Relaxed structures: GaN

The crystal structure of GaN was changed from wurtzite to zinc blende, rocksalt or NiAs type. The composition was held, and the atoms and the lattice relaxed within each structure's symmetry.

GaN (P63/mmc), unstable to distortion according to a learned potential, relaxed in r2SCAN+D3(BJ) (GPAW):
{"group": "P6_3/mmc", "cell": {"a": 2.965, "c": 5.041}, "sites": [["Ga", "2a", 0, 0, 0], ["N", "2c", "1/3", "2/3", 0.25]]}
